Relaxed structures: SnPt2SeS2

In SnPt2SeS2, every Pt atom was replaced by Mn, Cu or Pd. Each began in the structure of SnPt2SeS2, and the atoms and the lattice relaxed within its symmetry.

SnPt2SeS2 (C2/m), relaxed in PBEsol:
{"group": "C2/m", "cell": {"a": 13.246, "b": 7.117, "c": 5.088, "beta": 93.28}, "sites": [["Pt", "2a", 0, 0, 0], ["Pt", "2b", 0, 0.5, 0], ["Pt", "4e", 0.25, 0.25, 0], ["S", "8j", 0.0938, 0.25, 0.198], ["Se", "4i", 0.1806, 0, 0.7041], ["Sn", "4i", 0.1543, 0.5, 0.6364]]}

SnPt2SeS2 (C2/m), relaxed in HSE06:
{"group": "C2/m", "cell": {"a": 13.816, "b": 7.057, "c": 5.358, "beta": 98.54}, "sites": [["Pt", "2a", 0, 0, 0], ["Pt", "2b", 0, 0.5, 0], ["Pt", "4e", 0.25, 0.25, 0], ["S", "8j", 0.1013, 0.2485, 0.1612], ["Se", "4i", 0.1922, 0, 0.6905], ["Sn", "4i", 0.1529, 0.5, 0.5905]]}

SnCu2SeS2 (C2/m), relaxed in r2SCAN (doubtful: it relaxed to a cell whose proportions differ from the given one's by over 8%):
{"group": "C2/m", "cell": {"a": 13.357, "b": 6.701, "c": 5.814, "beta": 92.39}, "sites": [["Cu", "2a", 0, 0, 0], ["Cu", "2b", 0, 0.5, 0], ["Cu", "4e", 0.25, 0.25, 0], ["S", "8j", 0.0971, 0.2524, 0.1565], ["Se", "4i", 0.192, 0, 0.7106], ["Sn", "4i", 0.137, 0.5, 0.5121]]}

SnPd2SeS2 (C2/m), relaxed in r2SCAN:
{"group": "C2/m", "cell": {"a": 13.671, "b": 6.999, "c": 5.349, "beta": 95.69}, "sites": [["Pd", "2a", 0, 0, 0], ["Pd", "2b", 0, 0.5, 0], ["Pd", "4e", 0.25, 0.25, 0], ["S", "8j", 0.0991, 0.2503, 0.1808], ["Se", "4i", 0.1884, 0, 0.694], ["Sn", "4i", 0.1521, 0.5, 0.5852]]}

SnPd2SeS2 (C2/m), relaxed in HSE06 (doubtful: it relaxed to a cell whose proportions differ from the given one's by over 8%):
{"group": "C2/m", "cell": {"a": 13.955, "b": 6.926, "c": 5.634, "beta": 97.7}, "sites": [["Pd", "2a", 0, 0, 0], ["Pd", "2b", 0, 0.5, 0], ["Pd", "4e", 0.25, 0.25, 0], ["S", "8j", 0.103, 0.249, 0.152], ["Se", "4i", 0.1957, 0, 0.6986], ["Sn", "4i", 0.1422, 0.5, 0.5244]]}

SnMn2SeS2 (C2/m), held on the lattice of SnPt2SeS2, spin-polarized, relaxed in PBEsol:
{"group": "C2/m", "cell": {"a": 13.247, "b": 7.117, "c": 5.088, "beta": 93.28}, "sites": [["Mn", "2a", 0, 0, 0], ["Mn", "2b", 0, 0.5, 0], ["Mn", "4e", 0.25, 0.25, 0], ["S", "8j", 0.0969, 0.2667, 0.2075], ["Se", "4i", 0.1764, 0, 0.729], ["Sn", "4i", 0.1616, 0.5, 0.6322]]}

SnMn2SeS2 (C2/m), held on the lattice of SnPt2SeS2, spin-polarized, relaxed in r2SCAN (doubtful):
{"group": "C2/m", "cell": {"a": 13.667, "b": 7.078, "c": 5.271, "beta": 95.81}, "sites": [["Mn", "2a", 0, 0, 0], ["Mn", "2b", 0, 0.5, 0], ["Mn", "4e", 0.25, 0.25, 0], ["S", "8j", 0.092, 0.2687, 0.2202], ["Se", "4i", 0.1697, 0, 0.7151], ["Sn", "4i", 0.1513, 0.5, 0.5724]]}

SnMn2SeS2 (C2/m), held on the lattice of SnPt2SeS2, spin-polarized, relaxed in HSE06 (doubtful):
{"group": "C2/m", "cell": {"a": 13.813, "b": 7.057, "c": 5.359, "beta": 98.59}, "sites": [["Mn", "2a", 0, 0, 0], ["Mn", "2b", 0, 0.5, 0], ["Mn", "4e", 0.25, 0.25, 0], ["S", "8j", 0.102, 0.267, 0.2107], ["Se", "4i", 0.1573, 0, 0.728], ["Sn", "4i", 0.12, 0.5, 0.5654]]}
